Tetragonal Cs2VCl4Br2 from first principles

The starting structure is a calculated one from the Alexandria database (agm004565501).

Method
We optimised the atoms and lattice with plane-wave r2SCAN in our DFT code, keeping the symmetry. We then ran LDA (Quantum ESPRESSO) on the result. For comparison we relaxed it with PBEsol (our DFT code) and the machine-learned potential MACE-MPA-0.

Computing times, on virtual CPUs of a shared AMD EPYC server
Method | k-points | One run
r2SCAN (our DFT code) | 6×6×6 | 2 min on 1 CPU
r2SCAN (VASP) | 6×6×6 | not given
PBEsol (our DFT code) | 6×6×6 | 69 s on 1 CPU
LDA (Quantum ESPRESSO) | 6×6×6 | not given
r2SCAN-L (VASP) | 6×6×6 | not given
r2SCAN (our DFT code, second run) | 6×6×6 | 75 s on 1 CPU
HSE06 (VASP) | 3×3×3 | not given
MACE-MPA-0 | n/a | under 1 s on 1 CPU
One run is the wall time to compute the 9-atom cell from scratch, at fixed geometry with those k-points, plus any analysis of its bands, orbitals and charges, which differs between methods.

r2SCAN often misses the gap of magnetic compounds like this one. The formation energy's elemental references include the Br2 molecule. The density of states is a broadened average over interpolated bands, and can be 20% or more from the value at the Fermi level itself. Bulk Cs2VCl4Br2 was computed with parallel spins. At its relaxed geometry under PBEsol, the lower of two antiparallel starts ends about 15 meV per magnetic atom higher, and no other order was tried.

Properties
Property | r2SCAN | PBEsol | MACE-MPA-0 | LDA
Formation energy (eV/atom) | −1.805 | −1.594 | −1.637 | n/a
Spin moment per atom (μB) | 0.11 | 0.11 | n/a | 0.11
Volume per atom (Å³) | 31.74 | 30.08 | 35.16 | n/a
Bulk modulus (GPa) | n/a | 12 | 7 | n/a
Density of states at E_F (states/eV per atom) | 0.56 | 0.80 | n/a | 0.83
Shear modulus (GPa) | n/a | 6 | 5 | n/a
Debye temperature from elasticity (K) | n/a | 132 | 121 | n/a

It has no band gap in r2SCAN, and the states at the Fermi level are mainly V d. The hybrid HSE06 in our DFT code has no result, as its electronic state failed the program's own checks. The hybrid HSE12s in our DFT code has no result, as its electronic state failed the program's own checks.

Stability
At 0 K, PBEsol finds no imaginary vibration at the zone centre.

Structure
Tetragonal, I4/mmm (No. 139), with a = 7.460 Å, c = 10.266 Å
Cl 8h (0.219, 0.219, 0)
V 2a (0, 0, 0)
Br 4e (0, 0, 0.2444)
Cs 4d (0, 1/2, 1/4)